LiV7O12 (C2/m)

The starting structure is that of NaMn7O12 (Im-3), with Mn replaced by V, and Na replaced by Li.

VASP relaxed the atoms and the lattice in PBE+U, with PBE PAW potentials (Li_sv, O, V_pv), a 520 eV cutoff, Gaussian smearing of 0.05 eV, U = 3.25 eV on V d and 4×4×4 k-points along the computed cell's own vectors. r2SCAN was run once at that geometry, with no U, from the same starting spins. The spins are collinear and spin–orbit coupling is left out, so no moment has an orbital part. An atom's moment is the part within a sphere round it, so the atoms' moments needn't add up to the cell's. In a test, such moments on V to Ni lay typically 0.2 to 0.4 μB from measured ordered moments. In a test, a search of spin orders like the one below ended with antiparallel spins for three in four known antiferromagnets, and with parallel ones for seven in eight ferromagnets.

Computing times, on virtual CPUs of a shared Intel Xeon server
Method | k-points | Work | Runs | Total CPU time
PBE+U (VASP) | 4×4×4 | 1 cell of 20 atoms, relaxed | 15 | 19 h
r2SCAN (VASP) | 4×4×4 | 1 cell of 20 atoms, fixed geometry | 1 | 82 min
A total includes any relaxation, mostly from another method's geometry, and further runs for band edges, spin states, other properties or references, whose cells and meshes can differ.

A machine-learned potential finds that the relaxed structure, once disturbed, distorts and gains about 70 meV per atom or more. The PBE+U formation energy is against the pure elements, each relaxed by the same method but with no U on V. It includes the fitted corrections of Wang et al. (2021) that the Materials Project uses: −0.687 eV for each O and −1.700 eV for each V. In a test on known compounds, such values lay typically 0.05 eV per atom from measured enthalpies, and over 0.18 in one case of ten. It doesn't show whether the crystal is stable against other compounds.

The crystal is monoclinic (C2/m). Its 20-atom cell in fractional coordinates:
a, b, c = 6.57, 6.57, 6.452 Å; α, β, γ = 109.84°, 109.05°, 110.25°
Li 0 0 0
O 0.8105 0.1248 0.3083
O 0.8165 0.5022 0.6917
O 0.8727 0.6761 0.1707
O 0.4946 0.298 0.1707
O 0.2955 0.8279 0.1234
O 0.1895 0.8752 0.6917
O 0.6738 0.8007 0.4744
O 0.1835 0.4978 0.3083
O 0.1273 0.3239 0.8293
O 0.3262 0.1993 0.5256
O 0.7045 0.1721 0.8766
O 0.5054 0.702 0.8293
V 0.5 0 0
V 0 0.5 0
V 0 0.5 0.5
V 0.5 0.5 0.5
V 0 0 0.5
V 0.5 0.5 0
V 0.5 0 0.5

Spin moments in μB, in the same order of atoms:
PBE+U: 0.00 −0.01 −0.01 −0.03 −0.03 0.01 −0.01 0.01 −0.01 −0.03 0.01 0.01 −0.03 0.97 0.97 1.89 −1.84 −1.84 1.90 −1.88
r2SCAN: 0.00 −0.01 −0.01 −0.04 −0.04 0.02 −0.01 0.04 −0.01 −0.04 0.04 0.02 −0.04 1.04 1.04 1.87 −1.64 −1.64 1.87 −1.88

Property | Method and value
Net spin moment of the 20-atom cell | PBE+U gives 0.00 μB, r2SCAN gives 0.61 μB
Formation energy | PBE+U gives −2.372 eV/atom
Volume | PBE+U gives 10.62 Å³ per atom

In PBE+U the state given has antiparallel spins that cancel, and a gap at the computed k-points. Its spins started with sizes of 3 μB on V. The crystal was first relaxed from a start with parallel spins, and two other patterns of signs were then tried at that geometry. The lower lay 96 meV per atom of V below the first state, so it was relaxed in its turn and is the one given. The first had parallel spins, with a net moment of 12.00 μB for this cell. An order that wasn't tried may lie lower. The relaxation kept the symmetry of the atoms and their starting spins. Any distortions of under 0.02 Å were then averaged out. The crystal started in the space group Im-3 and ended in C2/m. That change may belong to this one state at 0 K, and need not be seen in a sample. r2SCAN reached another spin state than PBE+U did.